Relaxed structures: Al2SeS

Biaxial strain was applied to Al2SeS in the (0001) plane. Positive strain is tensile. Indices refer to the conventional cell of the ordered crystal (P-6m2). The atoms and the rest of the lattice relaxed, so that the only stress is the imposed one.

Al2SeS (P-6m2), relaxed in PBE+D3(BJ) (GPAW):
{"group": "P-6m2", "cell": {"a": 3.639, "c": 15.967}, "sites": [["Al", "2g", 0, 0, 0.0803], ["Al", "2i", "2/3", "1/3", 0.4195], ["S", "2g", 0, 0, 0.3551], ["Se", "2h", "1/3", "2/3", 0.1566]]}

Al2SeS (P-6m2), -1.6% biaxial strain in the (0001) plane, relaxed in PBE+D3(BJ) (GPAW):
{"group": "P-6m2", "cell": {"a": 3.58, "c": 16.096}, "sites": [["Al", "2g", 0, 0, 0.0797], ["Al", "2i", "2/3", "1/3", 0.4201], ["S", "2g", 0, 0, 0.3543], ["Se", "2h", "1/3", "2/3", 0.1571]]}

Al2SeS (P-6m2), -0.8% biaxial strain in the (0001) plane, relaxed in PBE+D3(BJ) (GPAW):
{"group": "P-6m2", "cell": {"a": 3.61, "c": 16.033}, "sites": [["Al", "2g", 0, 0, 0.08], ["Al", "2i", "2/3", "1/3", 0.4198], ["S", "2g", 0, 0, 0.3547], ["Se", "2h", "1/3", "2/3", 0.1568]]}

Al2SeS (P-6m2), +0.8% biaxial strain in the (0001) plane, relaxed in PBE+D3(BJ) (GPAW):
{"group": "P-6m2", "cell": {"a": 3.668, "c": 15.898}, "sites": [["Al", "2g", 0, 0, 0.0806], ["Al", "2i", "2/3", "1/3", 0.4192], ["S", "2g", 0, 0, 0.3554], ["Se", "2h", "1/3", "2/3", 0.1564]]}

Al2SeS (P-6m2), +1.6% biaxial strain in the (0001) plane, relaxed in PBE+D3(BJ) (GPAW):
{"group": "P-6m2", "cell": {"a": 3.697, "c": 15.825}, "sites": [["Al", "2g", 0, 0, 0.081], ["Al", "2i", "2/3", "1/3", 0.4189], ["S", "2g", 0, 0, 0.3557], ["Se", "2h", "1/3", "2/3", 0.1562]]}

Al2SeS (P-6m2), +1.6% biaxial strain in the (0001) plane, other dimensions held, relaxed in PBE+D3(BJ) (GPAW):
{"group": "P-6m2", "cell": {"a": 3.697, "c": 15.965}, "sites": [["Al", "2g", 0, 0, 0.0804], ["Al", "2i", "2/3", "1/3", 0.4195], ["S", "2g", 0, 0, 0.3567], ["Se", "2h", "1/3", "2/3", 0.1551]]}
